Nb4Zr2C3 (C2/m)

This crystal was derived from Nb4V2C3 (C2/m; itself made from Nb2C by substitution) by replacing V by Zr.

How was it computed?
The DFT code relaxed the cell in r2SCAN, with the DFT code's soft PAW datasets, plane waves to 500 eV, Gaussian smearing of 0.1 eV. A copy was also relaxed with PBE and the machine-learned potential PET-OMAD-S.

Computing times, on virtual CPUs of a shared Intel Xeon (Granite Rapids) server
Method | k-points | One run
r2SCAN | 10×6×10 | 4.4 min on 2 CPUs
PBE | 10×6×10 | 4.3 min on 1 CPU
PET-OMAD-S | n/a | under 1 s on 1 CPU
One run is the wall time to compute the 9-atom cell from scratch, at fixed geometry with those k-points, plus any analysis of its bands, orbitals and charges, which differs between methods.

The density of states is a broadened average over interpolated bands, and can be 20% or more from the value at the Fermi level itself. The formation energy's elemental references include diamond-cubic C.

Where are the atoms?
data_Nb4Zr2C3
_symmetry_space_group_name_H-M 'C2/m'
_symmetry_Int_Tables_number 12
_cell_length_a 16.727
_cell_length_b 3.17
_cell_length_c 5.099
_cell_angle_alpha 90
_cell_angle_beta 91.72
_cell_angle_gamma 90
loop_
_atom_site_label
_atom_site_fract_x
_atom_site_fract_y
_atom_site_fract_z
C1 0.1606 0 0.0094
C2 0 0.5 0
Zr1 0.2819 0 0.2478
Nb1 0.6105 0 0.248
Nb2 0.0527 0 0.7544

What is known of its stability?
At 0 K, PET-OMAD-S finds no imaginary vibration in a supercell of 72 atoms.

What does the calculation predict?
Method | Formation energy (eV/atom) | Volume per atom (Å³) | Bulk modulus (GPa) | Density of states at E_F (states/eV per atom)
r2SCAN | −0.623 | 15.01 | n/a | 0.61
PBE | −0.552 | 15.04 | n/a | 0.67
PET-OMAD-S | −0.573 | 14.70 | 160 | n/a

It has no band gap in r2SCAN, and the states at the Fermi level are mainly Nb d and Zr d.